Relaxed structures: GaAlN2

Biaxial strain was applied to GaAlN2 in the (001) plane. Positive strain is tensile. The atoms and the rest of the lattice relaxed, so that the only stress is the imposed one.

GaAlN2 (P-4m2), relaxed in r2SCAN+rVV10 (VASP):
{"group": "P-4m2", "cell": {"a": 3.137, "c": 4.415}, "sites": [["Al", "1c", 0.5, 0.5, 0.5], ["Ga", "1a", 0, 0, 0], ["N", "2g", 0, 0.5, 0.2616]]}

GaAlN2 (P-4m2), -1% biaxial strain in the (001) plane, relaxed in PBE+D3 (VASP):
{"group": "P-4m2", "cell": {"a": 3.119, "c": 4.485}, "sites": [["Al", "1c", 0.5, 0.5, 0.5], ["Ga", "1a", 0, 0, 0], ["N", "2g", 0, 0.5, 0.2616]]}

GaAlN2 (P-4m2), -1% biaxial strain in the (001) plane, relaxed in r2SCAN+rVV10 (VASP):
{"group": "P-4m2", "cell": {"a": 3.105, "c": 4.464}, "sites": [["Al", "1c", 0.5, 0.5, 0.5], ["Ga", "1a", 0, 0, 0], ["N", "2g", 0, 0.5, 0.2613]]}

GaAlN2 (P-4m2), -0.5% biaxial strain in the (001) plane, relaxed in PBEsol (Quantum ESPRESSO) (doubtful):
{"group": "P-4m2", "cell": {"a": 3.127, "c": 4.45}, "sites": [["Al", "1c", 0.5, 0.5, 0.5], ["Ga", "1a", 0, 0, 0], ["N", "2g", 0, 0.5, 0.2603]]}

GaAlN2 (P-4m2), -0.5% biaxial strain in the (001) plane, relaxed in PBE+D3 (VASP):
{"group": "P-4m2", "cell": {"a": 3.135, "c": 4.462}, "sites": [["Al", "1c", 0.5, 0.5, 0.5], ["Ga", "1a", 0, 0, 0], ["N", "2g", 0, 0.5, 0.2617]]}

GaAlN2 (P-4m2), -0.5% biaxial strain in the (001) plane, relaxed in r2SCAN+rVV10 (VASP):
{"group": "P-4m2", "cell": {"a": 3.121, "c": 4.44}, "sites": [["Al", "1c", 0.5, 0.5, 0.5], ["Ga", "1a", 0, 0, 0], ["N", "2g", 0, 0.5, 0.2615]]}

GaAlN2 (P-4m2), +0.5% biaxial strain in the (001) plane, relaxed in PBEsol (Quantum ESPRESSO) (doubtful):
{"group": "P-4m2", "cell": {"a": 3.159, "c": 4.4}, "sites": [["Al", "1c", 0.5, 0.5, 0.5], ["Ga", "1a", 0, 0, 0], ["N", "2g", 0, 0.5, 0.2606]]}

GaAlN2 (P-4m2), +0.5% biaxial strain in the (001) plane, relaxed in PBE+D3 (VASP):
{"group": "P-4m2", "cell": {"a": 3.167, "c": 4.414}, "sites": [["Al", "1c", 0.5, 0.5, 0.5], ["Ga", "1a", 0, 0, 0], ["N", "2g", 0, 0.5, 0.2621]]}

GaAlN2 (P-4m2), +0.5% biaxial strain in the (001) plane, relaxed in r2SCAN+rVV10 (VASP):
{"group": "P-4m2", "cell": {"a": 3.152, "c": 4.39}, "sites": [["Al", "1c", 0.5, 0.5, 0.5], ["Ga", "1a", 0, 0, 0], ["N", "2g", 0, 0.5, 0.2618]]}

GaAlN2 (P-4m2), +1% biaxial strain in the (001) plane, relaxed in PBE+D3 (VASP):
{"group": "P-4m2", "cell": {"a": 3.182, "c": 4.39}, "sites": [["Al", "1c", 0.5, 0.5, 0.5], ["Ga", "1a", 0, 0, 0], ["N", "2g", 0, 0.5, 0.2622]]}

GaAlN2 (P-4m2), +1% biaxial strain in the (001) plane, relaxed in r2SCAN+rVV10 (VASP):
{"group": "P-4m2", "cell": {"a": 3.168, "c": 4.364}, "sites": [["Al", "1c", 0.5, 0.5, 0.5], ["Ga", "1a", 0, 0, 0], ["N", "2g", 0, 0.5, 0.262]]}

GaAlN2 (P-4m2), +1% biaxial strain in the (001) plane, other dimensions held, relaxed in PBEsol (Quantum ESPRESSO) (doubtful):
{"group": "P-4m2", "cell": {"a": 3.175, "c": 4.426}, "sites": [["Al", "1c", 0.5, 0.5, 0.5], ["Ga", "1a", 0, 0, 0], ["N", "2g", 0, 0.5, 0.2606]]}

GaAlN2 (P-4m2), +1% biaxial strain in the (001) plane, other dimensions held, relaxed in PBE+D3 (VASP):
{"group": "P-4m2", "cell": {"a": 3.182, "c": 4.438}, "sites": [["Al", "1c", 0.5, 0.5, 0.5], ["Ga", "1a", 0, 0, 0], ["N", "2g", 0, 0.5, 0.2621]]}

GaAlN2 (P-4m2), +1% biaxial strain in the (001) plane, other dimensions held, relaxed in r2SCAN+rVV10 (VASP):
{"group": "P-4m2", "cell": {"a": 3.168, "c": 4.415}, "sites": [["Al", "1c", 0.5, 0.5, 0.5], ["Ga", "1a", 0, 0, 0], ["N", "2g", 0, 0.5, 0.2618]]}
